Relaxed structures: AuCl3

In AuCl3, every Cl atom was replaced by Br or I. Each began in the structure of AuCl3, and the atoms and the lattice relaxed within its symmetry.

AuCl3 (P21/c), relaxed in rev-vdW-DF2 (VASP):
{"group": "P2_1/c", "cell": {"a": 6.423, "b": 10.965, "c": 6.439, "beta": 113.88}, "sites": [["Au", "4e", 0.0396, 0.5883, 0.7385], ["Cl", "4e", 0.1991, 0.1593, 0.6051], ["Cl", "4e", 0.2676, 0.5066, 0.5614], ["Cl", "4e", 0.344, 0.6741, 0.024]]}

AuI3 (P21/c), relaxed in rev-vdW-DF2 (VASP):
{"group": "P2_1/c", "cell": {"a": 7.068, "b": 13.52, "c": 7.087, "beta": 116.67}, "sites": [["Au", "4e", 0.0475, 0.5843, 0.7508], ["I", "4e", 0.2085, 0.1435, 0.584], ["I", "4e", 0.2629, 0.5281, 0.5352], ["I", "4e", 0.3705, 0.682, 0.0442]]}
